TaNbC2 (Pmmn)

This crystal was modelled from TaNbN2 (Pmmn; itself made from NbN by substitution) by replacing N by C.

VASP relaxed the cell in r2SCAN, with PBE PAW potentials (C, Nb_sv, Ta_pv), a 520 eV cutoff, Gaussian smearing of 0.1 eV. A copy was also relaxed with PBE (VASP) and the machine-learned potential SevenNet-l3i5.

Computing times, on virtual CPUs of a shared server
Method | k-points | One run
r2SCAN (VASP) | 12×9×6 | 3.5 min on 2 CPUs
PBE (VASP) | 12×9×6 | 3.6 min on 1 CPU
r2SCAN+rVV10 (VASP) | 12×9×6 | 7.4 min on 2 CPUs
SevenNet-l3i5 | n/a | under 1 s on 1 CPU
One run is the wall time to compute the 8-atom cell from scratch, at fixed geometry with those k-points, plus any analysis of its bands, orbitals and charges, which differs between methods.

The density of states is a broadened average over interpolated bands, and can be 20% or more from the value at the Fermi level itself. The orbitals' densities at the program's own Fermi level add up to more than the r2SCAN density of states. Two such values in three are over 10% too low, and some by half. The formation energy's elemental references include diamond-cubic C.

Formation energy (eV/atom): r2SCAN gives −0.713, PBE gives −0.633, SevenNet-l3i5 gives −0.583
Volume per atom (Å³): r2SCAN gives 11.21, PBE gives 11.25, SevenNet-l3i5 gives 11.35
Bulk modulus (GPa): SevenNet-l3i5 gives 311
Density of states at E_F (states/eV per atom): r2SCAN gives 0.32, PBE gives 0.33

It has no band gap in r2SCAN, and the states at the Fermi level are mainly Nb d and Ta d.

A sample of this composition has been made, with a cell that fits Fm-3m (Demirskyi et al., 2022).

At 0 K, SevenNet-l3i5 finds no imaginary vibration in a supercell of 32 atoms.

{"space_group": "Pmmn (No. 59, origin choice 1)", "abc_angstrom": [3.165, 4.476, 6.329], "angles": [90, 90, 90], "sites": [["C", "2a", 0, 0, 0.6217], ["C", "2a", 0, 0, 0.1287], ["Nb", "2b", 0, 0.5, 0.1215], ["Ta", "2b", 0.5, 0, 0.3723]]}